Relaxed structures from a DFT study of interstitial Zn in BN (F-43m)

They can include metastable forms and reference structures, such as a clean host or a free molecule. Learned potentials proposed many of the starting structures, and made any amorphous part.

A periodic cell (B64N64Zn, charge -1, net moment 1 μB), relaxed in r2SCAN with forces of up to 0.30 eV/Å left:
129
Lattice="-7.2194 0 7.2194 0 7.2194 7.2194 -7.2194 7.2194 0" pbc="T T T"
B -0.02 0.011 0.007
B -0.059 1.834 1.784
B -1.834 3.621 1.797
B -3.632 5.424 1.802
B -5.431 7.178 1.774
N -6.289 6.17 2.463
N -8.293 8.275 2.564
N -2.763 2.745 2.699
N -4.536 4.493 2.696
B -5.628 5.287 3.454
B -1.855 1.837 3.574
B -3.639 3.622 3.604
B -0.018 3.61 3.607
Zn -7.235 7.229 3.605
B -5.43 9.063 3.658
N -4.54 2.719 4.507
N -6.425 4.451 4.5
N -2.66 4.464 4.509
N -3.882 6.33 4.512
B -5.165 6.35 4.481
N -9.958 8.131 4.504
N -8.152 9.943 4.506
N -8.294 6.188 4.648
N -6.29 8.365 4.661
B -7.237 1.822 5.415
B -3.636 1.812 5.41
B -5.451 3.621 5.394
B -7.317 5.39 5.446
B -0.019 5.42 5.417
B -9.078 7.203 5.436
B -3.632 9.037 5.413
B -7.262 9.104 5.446
B -9.023 10.814 5.408
B -5.438 10.841 5.424
B -3.438 5.374 5.466
B -5.623 7.384 5.552
N -6.337 2.722 6.316
N -8.168 4.49 6.346
N -4.531 4.551 6.284
N -9.98 6.324 6.339
N -11.76 8.132 6.314
N -8.169 8.141 6.328
N -4.535 8.139 6.344
N -9.957 9.938 6.313
N -8.138 11.736 6.318
N -6.421 6.335 6.382
N -2.658 6.326 6.373
N -6.351 9.971 6.351
B -5.444 1.812 7.221
B -7.253 3.62 7.219
B -3.639 3.623 7.215
B -9.065 5.416 7.229
B -5.448 5.442 7.217
B -10.857 7.223 7.219
B -7.282 7.233 7.245
B -3.637 7.233 7.216
B -9.065 9.034 7.222
B -5.437 9.049 7.231
B -1.835 9.04 7.217
B -7.242 10.836 7.222
B -3.638 10.836 7.221
B -9.023 12.649 7.242
B -5.438 12.633 7.213
N -8.147 2.741 8.094
N -9.959 4.518 8.123
N -6.336 4.52 8.114
N -11.731 6.321 8.094
N -8.153 6.326 8.121
N -4.54 6.329 8.118
N -13.559 8.131 8.119
N -9.957 8.132 8.122
N -6.349 8.137 8.124
N -2.763 8.137 8.092
N -11.759 9.934 8.12
N -8.157 9.933 8.12
N -4.541 9.936 8.118
N -9.956 11.741 8.118
N -6.349 11.705 8.084
N -8.153 13.548 8.111
B -7.264 12.609 8.949
B -5.443 3.616 9.025
B -7.238 5.422 9.015
B -3.636 5.427 9.025
B -9.024 7.227 8.998
B -5.442 7.233 9.02
B -1.856 7.265 9.001
B -10.862 9.024 9.033
B -7.244 9.037 9.021
B -3.642 9.041 9.017
B -9.063 10.835 9.022
B -5.437 10.825 9.009
N -8.127 4.514 9.912
N -9.876 6.325 9.864
N -6.34 6.326 9.921
N -8.135 8.136 9.918
N -4.541 8.133 9.921
N -13.559 9.935 9.923
N -9.956 9.933 9.922
N -6.348 9.93 9.919
N -11.76 11.742 9.923
N -8.17 11.727 9.915
N -9.959 13.551 9.923
N -11.751 8.097 9.958
B -9.01 5.407 10.811
B -5.439 5.423 10.829
B -7.238 7.231 10.825
B -3.634 7.231 10.826
B -10.654 7.284 10.776
B -5.441 9.036 10.824
B -9.024 9.059 10.829
B -10.856 10.838 10.833
B -7.284 10.811 10.825
B -9.079 12.621 10.854
N -8.135 6.327 11.728
N -6.339 8.133 11.728
N -9.875 8.193 11.73
N -8.154 9.933 11.729
N -11.731 9.961 11.733
N -13.558 11.738 11.73
N -9.981 11.716 11.731
N -11.759 13.545 11.729
B -9.01 7.246 12.65
B -5.439 7.228 12.634
B -9.065 10.829 12.64
B -10.863 12.638 12.638
N -8.127 8.144 13.541
N -9.958 9.932 13.537
N -11.757 11.739 13.534
N -13.558 13.545 13.535

A periodic cell (B140N140Zn, charge +2), relaxed in r2SCAN:
281
Lattice="0 -10.829 -7.2194 10.829 7.2194 0 7.2194 0 10.829" pbc="T T T"
N 0.897 -9.935 -6.306
N 2.703 -8.124 -6.313
N 9.925 -4.515 -6.312
B 3.61 -9.024 -5.41
B 1.802 -7.218 -5.41
B 5.407 -7.218 -5.411
B 7.214 -5.412 -5.411
B 9.021 -3.606 -5.416
B 10.826 -1.802 -5.413
N 2.709 -9.928 -4.511
N 0.903 -8.122 -4.511
N 4.51 -8.121 -4.513
N 2.705 -6.315 -4.513
N 6.302 -6.314 -4.525
N 4.505 -4.508 -4.515
N 8.114 -4.505 -4.521
N 6.311 -2.703 -4.513
N 9.928 -2.699 -4.521
B 1.809 -9.019 -3.61
B 3.609 -7.216 -3.61
B 7.197 -7.213 -3.627
B 1.807 -5.415 -3.608
B 5.404 -5.41 -3.613
B 9.009 -5.401 -3.627
B 3.604 -3.609 -3.61
B 7.211 -3.605 -3.613
B 10.827 -3.592 -3.627
B 5.409 -1.812 -3.608
B 9.029 -1.808 -3.612
B 10.836 -0.002 -3.607
N 8.074 -6.307 -2.753
N 2.709 -8.119 -2.709
N 6.313 -8.12 -2.711
N 4.509 -6.314 -2.71
N 2.705 -4.512 -2.707
N 6.302 -4.502 -2.717
N 9.926 -4.469 -2.749
N 4.505 -2.705 -2.708
N 8.115 -2.697 -2.713
N 11.736 -2.703 -2.71
N 6.318 -0.906 -2.706
N 9.929 -0.903 -2.706
N 8.125 0.902 -2.703
N 11.733 0.902 -2.706
B 8.965 -7.175 -1.855
B 10.789 -5.368 -1.851
B 3.615 -9.014 -1.809
B 5.412 -7.215 -1.809
B 3.609 -5.414 -1.806
B 7.193 -5.399 -1.819
B 1.807 -3.612 -1.804
B 5.405 -3.605 -1.807
B 9.01 -3.59 -1.817
B 12.64 -3.589 -1.812
B 3.606 -1.809 -1.803
B 7.216 -1.806 -1.802
B 10.833 -1.802 -1.805
B 5.416 -0.02 -1.797
B 9.037 -0.011 -1.795
B 12.638 0.002 -1.805
B 7.271 1.752 -1.752
B 10.84 1.8 -1.8
N 9.755 -6.129 -1.091
N 4.514 -8.118 -0.905
N 8.115 -8.116 -0.899
N 2.708 -6.317 -0.903
N 6.311 -6.311 -0.908
N 4.509 -4.51 -0.904
N 8.075 -4.465 -0.913
N 11.734 -4.497 -0.9
N 2.706 -2.708 -0.901
N 6.303 -2.694 -0.904
N 9.925 -2.704 -0.904
N 13.543 -2.699 -0.905
N 0.894 -0.916 -0.894
N 4.509 -0.903 -0.898
N 8.123 -0.902 -0.901
N 11.734 -0.902 -0.902
N 6.319 0.904 -0.904
N 9.931 0.899 -0.899
N 8.124 2.702 -0.901
N 11.734 2.705 -0.9
N 9.928 4.505 -0.896
B 5.42 -9.015 -0.003
B 3.612 -7.216 -0.004
B 7.21 -7.216 -0.002
B 5.412 -5.411 -0.005
B 8.965 -5.364 -0.045
B 12.67 -5.25 0.034
B 3.611 -3.61 -0.002
B 7.199 -3.59 -0.007
B 10.82 -3.59 0.001
B 14.464 -3.574 -0.004
B 1.804 -1.813 0.005
B 5.411 -1.803 0
B 9.024 -1.803 0.003
B 12.636 -1.796 -0.002
B 3.604 -0.019 0.021
B 7.227 -0.01 0.011
B 10.834 -0.002 0.002
B 5.419 1.797 0.021
B 9.037 1.794 0.011
B 12.637 1.803 -0.001
B 7.243 3.605 0.037
B 10.835 3.603 0.005
B 9.031 5.412 0.01
B 10.825 7.213 0.007
N 6.314 -8.122 0.905
N 4.513 -6.316 0.899
N 8.116 -6.32 0.896
N 2.709 -4.513 0.901
N 6.317 -4.508 0.898
N 9.927 -4.516 0.892
N 13.577 -4.464 0.911
N 4.513 -2.706 0.901
N 8.12 -2.703 0.902
N 11.732 -2.702 0.904
N 15.351 -2.697 0.902
N 2.709 -0.916 0.915
N 6.318 -0.9 0.904
N 9.927 -0.902 0.904
N 13.538 -0.902 0.9
N 4.515 0.899 0.908
N 8.125 0.899 0.904
N 11.733 0.9 0.903
N 6.322 2.704 0.91
N 9.928 2.703 0.905
N 8.132 4.51 0.915
N 11.731 4.507 0.907
N 11.924 -6.247 0.973
B 7.196 -9.036 1.818
B 5.414 -7.217 1.803
B 3.615 -5.416 1.794
B 7.216 -5.415 1.799
B 10.792 -5.375 1.843
B 5.422 -3.608 1.794
B 9.016 -3.603 1.805
B 12.635 -3.58 1.818
B 16.244 -3.608 1.808
B 3.615 -1.809 1.804
B 7.223 -1.802 1.805
B 10.826 -1.8 1.805
B 14.442 -1.796 1.804
B 1.807 -0.005 1.807
B 5.42 0.001 1.808
B 9.026 -0.002 1.808
B 12.635 -0.004 1.798
B 7.223 1.8 1.812
B 10.83 1.798 1.801
B 9.028 3.606 1.812
B 12.637 3.605 1.798
B 10.831 5.413 1.805
B 8.965 -7.262 1.853
N 6.306 -9.935 2.717
N 6.316 -6.316 2.708
N 9.926 -6.326 2.702
N 4.526 -4.511 2.695
N 8.122 -4.513 2.703
N 11.73 -4.507 2.711
N 15.345 -4.513 2.713
N 6.32 -2.705 2.705
N 9.925 -2.707 2.706
N 13.536 -2.701 2.71
N 4.517 -0.902 2.708
N 8.124 -0.901 2.709
N 11.731 -0.904 2.706
N 15.341 -0.901 2.708
N 6.32 0.903 2.71
N 9.927 0.902 2.709
N 13.539 0.896 2.699
N 8.12 2.706 2.708
N 11.733 2.702 2.704
N 9.926 4.513 2.709
N 13.543 4.508 2.705
N 11.735 6.316 2.708
N 8.075 -8.131 2.752
B 9.01 -9.038 3.63
B 7.2 -7.223 3.627
B 10.817 -7.218 3.628
B 5.423 -5.415 3.6
B 9.014 -5.411 3.613
B 12.632 -5.4 3.638
B 7.224 -3.608 3.604
B 10.821 -3.6 3.618
B 14.436 -3.605 3.614
B 5.429 -1.797 3.599
B 9.023 -1.804 3.609
B 12.631 -1.804 3.609
B 16.237 -1.806 3.614
B 3.62 0.01 3.601
B 7.223 0.002 3.609
B 10.824 -0.01 3.6
B 14.441 -0.004 3.603
B 5.415 1.809 3.609
B 9.017 1.802 3.607
B 12.638 1.788 3.579
B 10.822 3.606 3.593
B 14.467 3.609 3.574
B 12.64 5.419 3.591
N 8.119 -6.316 4.514
N 11.726 -6.314 4.513
N 6.322 -4.511 4.508
N 9.923 -4.512 4.509
N 13.532 -4.505 4.516
N 4.517 -2.705 4.512
N 8.123 -2.707 4.509
N 11.728 -2.704 4.512
N 15.336 -2.708 4.511
N 6.321 -0.9 4.51
N 9.925 -0.901 4.512
N 13.537 -0.907 4.507
N 17.134 -0.901 4.522
N 4.514 0.904 4.51
N 8.123 0.905 4.514
N 11.732 0.898 4.508
N 15.349 0.9 4.509
N 9.929 2.716 4.517
N 13.578 2.697 4.463
N 11.735 4.507 4.499
N 13.541 6.314 4.515
B 12.672 3.574 5.25
B 7.225 -5.414 5.416
B 10.822 -5.41 5.419
B 5.441 -3.607 5.401
B 9.023 -3.61 5.414
B 12.627 -3.605 5.419
B 7.227 -1.804 5.409
B 10.822 -1.809 5.413
B 14.438 -1.811 5.415
B 5.426 0.011 5.405
B 9.016 -0.004 5.412
B 12.634 -0.029 5.4
B 16.247 -0.007 5.419
B 7.216 1.81 5.414
B 10.793 1.765 5.376
B 14.464 1.786 5.396
B 14.492 5.465 5.362
N 11.924 2.635 6.246
N 8.122 -4.511 6.318
N 6.322 -2.708 6.314
N 9.922 -2.707 6.315
N 8.119 -0.905 6.317
N 11.728 -0.906 6.314
N 15.347 -0.911 6.32
N 6.315 0.901 6.315
N 9.927 0.907 6.327
N 13.576 0.854 6.308
N 17.149 0.9 6.32
N 15.363 2.7 6.311
N 13.527 4.483 6.345
N 15.343 6.315 6.313
B 7.229 -3.612 7.22
B 9.021 -1.809 7.219
B 7.202 -0.016 7.222
B 10.817 -0.019 7.219
B 14.461 -0.034 7.224
B 12.669 1.64 7.187
B 16.27 1.792 7.226
Zn 10.579 3.609 7.219
B 12.601 3.609 7.219
B 14.58 3.606 7.219
B 16.263 5.418 7.215
B 8.964 1.756 7.263
N 8.12 -2.71 8.123
N 6.306 -0.915 8.123
N 9.92 -0.905 8.124
N 8.074 0.857 8.131
N 11.732 0.888 8.119
N 13.526 2.733 8.095
N 17.152 2.703 8.126
N 15.359 4.512 8.129
N 9.753 2.519 8.309
B 7.219 -1.814 9.028
B 9.008 -0.021 9.039
B 16.268 3.6 9.038
B 14.461 5.429 9.043
B 10.787 1.758 9.071
B 12.668 3.642 9.19
N 11.732 2.709 9.942
N 9.924 0.859 9.97
N 13.576 4.518 9.976

A periodic cell (B140N140Zn), relaxed in r2SCAN:
281
Lattice="0 -10.829 -7.2194 10.829 7.2194 0 7.2194 0 10.829" pbc="T T T"
B 10.823 -3.612 -7.209
N 0.893 -9.927 -6.307
N 2.706 -8.124 -6.319
N 9.926 -4.511 -6.311
B 3.61 -9.021 -5.417
B 1.804 -7.219 -5.416
B 5.409 -7.217 -5.421
B 7.219 -5.408 -5.409
B 9.024 -3.608 -5.413
B 10.824 -1.801 -5.411
N 2.709 -9.919 -4.517
N 0.9 -8.118 -4.513
N 4.513 -8.12 -4.516
N 2.703 -6.318 -4.513
N 6.307 -6.315 -4.524
N 4.504 -4.515 -4.513
N 8.118 -4.506 -4.515
N 6.312 -2.715 -4.506
N 9.928 -2.701 -4.518
B 1.807 -9.018 -3.612
B 3.61 -7.219 -3.613
B 7.207 -7.214 -3.624
B 1.798 -5.421 -3.61
B 5.407 -5.417 -3.614
B 9.017 -5.403 -3.62
B 3.596 -3.625 -3.61
B 7.216 -3.614 -3.607
B 10.829 -3.591 -3.624
B 5.403 -1.843 -3.602
B 9.032 -1.817 -3.608
B 10.825 0 -3.61
N 2.709 -8.117 -2.71
N 6.319 -8.119 -2.711
N 4.51 -6.318 -2.709
N 8.089 -6.311 -2.744
N 2.699 -4.523 -2.705
N 6.305 -4.512 -2.712
N 9.922 -4.469 -2.745
N 4.497 -2.727 -2.699
N 8.118 -2.709 -2.706
N 11.733 -2.695 -2.712
N 6.316 -0.952 -2.684
N 9.921 -0.9 -2.707
N 8.1 0.904 -2.715
N 11.725 0.9 -2.707
B 3.614 -9.018 -1.809
B 5.418 -7.219 -1.807
B 9.001 -7.184 -1.836
B 3.607 -5.422 -1.804
B 7.208 -5.409 -1.814
B 10.802 -5.366 -1.845
B 1.792 -3.627 -1.8
B 5.407 -3.622 -1.799
B 9.018 -3.599 -1.812
B 12.636 -3.597 -1.81
B 3.586 -1.846 -1.786
B 7.22 -1.83 -1.791
B 10.828 -1.801 -1.805
B 9.017 -0.001 -1.803
B 12.633 -0.001 -1.806
B 7.217 1.835 -1.811
B 10.822 1.799 -1.805
B 5.396 -0.115 -1.731
N 9.788 -6.162 -1.059
N 4.516 -8.118 -0.905
N 8.131 -8.12 -0.898
N 2.706 -6.321 -0.902
N 6.319 -6.318 -0.905
N 4.509 -4.523 -0.899
N 8.088 -4.479 -0.908
N 11.733 -4.494 -0.907
N 2.694 -2.732 -0.889
N 6.305 -2.716 -0.891
N 9.924 -2.701 -0.906
N 13.544 -2.695 -0.907
N 0.888 -0.922 -0.885
N 8.116 -0.905 -0.902
N 11.731 -0.9 -0.903
N 6.297 0.901 -0.923
N 9.919 0.901 -0.904
N 8.124 2.714 -0.899
N 11.723 2.698 -0.899
N 9.926 4.509 -0.893
N 4.498 -0.966 -0.849
B 5.427 -9.015 -0.002
B 3.613 -7.222 -0.002
B 7.229 -7.221 0
B 5.419 -5.422 0
B 8.998 -5.381 -0.037
B 12.672 -5.35 0.022
B 3.607 -3.627 0.009
B 7.209 -3.606 0
B 10.83 -3.603 -0.004
B 14.463 -3.579 0
B 1.798 -1.82 0.014
B 5.408 -1.836 0.029
B 9.023 -1.806 0
B 12.636 -1.803 -0.003
B 3.597 -0.032 0.036
B 7.217 -0.001 -0.003
B 10.826 -0.003 -0.002
B 5.409 1.806 -0.006
B 9.023 1.806 0.001
B 12.632 1.796 0.001
B 7.234 3.624 0.024
B 10.827 3.604 0.007
B 9.029 5.418 0.011
N 6.323 -8.121 0.906
N 4.515 -6.322 0.901
N 8.13 -6.326 0.898
N 2.706 -4.524 0.906
N 6.321 -4.52 0.903
N 9.929 -4.502 0.897
N 13.582 -4.46 0.906
N 4.512 -2.73 0.918
N 8.119 -2.704 0.902
N 11.734 -2.702 0.901
N 15.36 -2.688 0.904
N 2.703 -0.922 0.922
N 6.317 -0.905 0.903
N 9.924 -0.902 0.9
N 13.54 -0.903 0.9
N 4.512 0.897 0.904
N 8.118 0.902 0.897
N 11.73 0.897 0.901
N 6.319 2.707 0.901
N 9.927 2.704 0.906
N 8.132 4.516 0.917
N 11.728 4.503 0.91
N 11.886 -6.14 1.05
B 7.212 -9.031 1.816
B 9.005 -7.26 1.836
B 5.42 -7.22 1.805
B 3.616 -5.423 1.802
B 7.228 -5.424 1.802
B 10.856 -5.369 1.833
B 5.424 -3.623 1.807
B 9.025 -3.61 1.799
B 12.645 -3.591 1.81
B 16.252 -3.598 1.81
B 3.613 -1.815 1.813
B 7.223 -1.804 1.806
B 10.827 -1.808 1.799
B 14.446 -1.799 1.804
B 1.802 0.004 1.805
B 5.418 0.001 1.806
B 9.023 0 1.802
B 12.635 -0.007 1.799
B 7.219 1.805 1.803
B 10.83 1.8 1.805
B 9.027 3.611 1.81
B 12.637 3.604 1.807
B 10.829 5.418 1.806
N 6.315 -9.926 2.718
N 8.091 -8.13 2.743
N 6.316 -6.319 2.712
N 9.933 -6.322 2.706
N 4.525 -4.52 2.7
N 8.124 -4.516 2.704
N 11.735 -4.468 2.743
N 15.357 -4.494 2.721
N 6.322 -2.709 2.704
N 9.924 -2.705 2.706
N 13.544 -2.702 2.707
N 4.518 -0.9 2.705
N 8.123 -0.899 2.706
N 11.731 -0.912 2.699
N 15.345 -0.9 2.71
N 6.321 0.905 2.706
N 9.927 0.9 2.704
N 13.541 0.893 2.702
N 8.121 2.707 2.703
N 11.735 2.703 2.706
N 9.926 4.517 2.704
N 13.543 4.513 2.703
N 11.733 6.335 2.691
B 9.01 -9.038 3.629
B 7.208 -7.223 3.623
B 10.83 -7.222 3.601
B 5.415 -5.418 3.611
B 9.025 -5.421 3.604
B 12.642 -5.382 3.638
B 7.222 -3.613 3.605
B 10.826 -3.599 3.62
B 14.443 -3.601 3.616
B 5.424 -1.799 3.605
B 9.021 -1.807 3.605
B 12.632 -1.82 3.598
B 16.242 -1.803 3.616
B 3.615 0.013 3.603
B 7.225 0.005 3.609
B 10.828 -0.015 3.596
B 14.438 -0.008 3.607
B 5.418 1.81 3.607
B 9.028 1.81 3.608
B 12.647 1.799 3.594
B 10.834 3.624 3.599
B 14.465 3.611 3.588
B 12.637 5.448 3.582
N 8.118 -6.318 4.514
N 11.731 -6.313 4.509
N 6.315 -4.514 4.511
N 9.921 -4.516 4.511
N 13.54 -4.495 4.529
N 4.524 -2.696 4.502
N 8.12 -2.712 4.508
N 11.725 -2.709 4.517
N 15.342 -2.708 4.516
N 6.324 -0.896 4.507
N 9.923 -0.91 4.509
N 13.535 -0.936 4.494
N 17.135 -0.899 4.522
N 4.518 0.912 4.505
N 8.131 0.906 4.514
N 11.743 0.87 4.49
N 15.329 0.898 4.526
N 9.934 2.714 4.503
N 13.574 2.718 4.469
N 11.739 4.571 4.456
N 13.545 6.34 4.498
B 12.686 3.706 5.288
B 7.215 -5.418 5.414
B 10.823 -5.418 5.412
B 5.417 -3.603 5.406
B 9.014 -3.623 5.411
B 12.629 -3.609 5.421
B 7.221 -1.805 5.407
B 10.81 -1.833 5.408
B 14.44 -1.823 5.414
B 12.619 -0.085 5.372
B 5.426 0.016 5.409
B 9.029 0 5.413
B 16.239 -0.005 5.422
B 7.23 1.812 5.417
B 10.868 1.802 5.375
B 14.43 1.813 5.416
B 14.459 5.454 5.399
N 11.872 2.771 6.052
N 8.112 -4.52 6.317
N 6.319 -2.704 6.312
N 9.907 -2.728 6.316
N 11.705 -0.958 6.312
N 8.119 -0.91 6.315
N 15.354 -0.932 6.323
N 13.541 0.731 6.307
N 6.326 0.909 6.314
N 9.948 0.892 6.334
N 17.136 0.902 6.319
N 15.333 2.72 6.322
N 13.568 4.577 6.291
N 15.362 6.344 6.309
B 7.207 -3.62 7.217
B 8.988 -1.842 7.222
B 10.746 -0.123 7.231
B 14.468 -0.078 7.231
B 7.214 -0.008 7.222
B 16.233 1.806 7.217
B 12.614 2.547 7.232
B 14.512 3.726 7.213
B 16.269 5.446 7.217
B 12.535 1.122 7.304
B 9.002 1.766 7.256
Zn 10.783 3.648 7.258
N 8.098 -2.731 8.126
N 9.865 -0.973 8.134
N 6.324 -0.896 8.126
N 8.092 0.862 8.131
N 17.134 2.703 8.123
N 15.392 4.573 8.124
N 11.606 0.633 8.229
N 13.644 2.943 8.165
N 9.799 2.529 8.274
B 7.211 -1.813 9.031
B 8.994 -0.034 9.045
B 16.251 3.622 9.027
B 14.468 5.456 9.04
B 10.776 1.727 9.079
B 12.683 3.736 9.104
N 11.744 2.701 9.912
N 9.906 0.845 9.983
N 13.582 4.562 9.996
